Relaxed structures: Zn6S5Se

In Zn6S5Se, one Zn atom in 18 (site 5 of 6) was replaced by Cd or In. All runs used one cell of 36 atoms, in which the atoms and the lattice relaxed.

Cd substituting for Zn (site 5 of 6) in Zn6S5Se (P3m1), 1 in 18, relaxed in PBEsol (VASP):
{"group": "P31m", "cell": {"a": 6.646, "c": 18.845}, "sites": [["Cd", "1a", 0, 0, 0.5038], ["S", "1a", 0, 0, 0.8755], ["S", "2b", "1/3", "2/3", 0.8751], ["S", "3c", 0, 0.3352, 0.2016], ["S", "3c", 0, 0.3525, 0.5499], ["S", "3c", 0, 0.6669, 0.0387], ["S", "3c", 0, 0.6691, 0.7124], ["Se", "1a", 0, 0, 0.3665], ["Se", "2b", "1/3", "2/3", 0.3761], ["Zn", "1a", 0, 0, 0.9988], ["Zn", "2b", "1/3", "2/3", 0.5066], ["Zn", "2b", "1/3", "2/3", 0.9987], ["Zn", "3c", 0, 0.3363, 0.6729], ["Zn", "3c", 0, 0.3394, 0.3243], ["Zn", "3c", 0, 0.6673, 0.8356], ["Zn", "3c", 0, 0.6678, 0.162]]}

In substituting for Zn (site 5 of 6) in Zn6S5Se (P3m1), 1 in 18, spin-polarized, relaxed in PBEsol (VASP):
{"group": "P31m", "cell": {"a": 6.661, "c": 18.969}, "sites": [["In", "1a", 0, 0, 0.501], ["S", "1a", 0, 0, 0.8763], ["S", "2b", "1/3", "2/3", 0.8758], ["S", "3c", 0, 0.3372, 0.2], ["S", "3c", 0, 0.3615, 0.5528], ["S", "3c", 0, 0.6672, 0.0382], ["S", "3c", 0, 0.6702, 0.7143], ["Se", "1a", 0, 0, 0.3581], ["Se", "2b", "1/3", "2/3", 0.376], ["Zn", "1a", 0, 0, 0.9988], ["Zn", "2b", "1/3", "2/3", 0.5065], ["Zn", "2b", "1/3", "2/3", 0.9988], ["Zn", "3c", 0, 0.3378, 0.6755], ["Zn", "3c", 0, 0.3441, 0.3219], ["Zn", "3c", 0, 0.6675, 0.837], ["Zn", "3c", 0, 0.669, 0.1608]]}
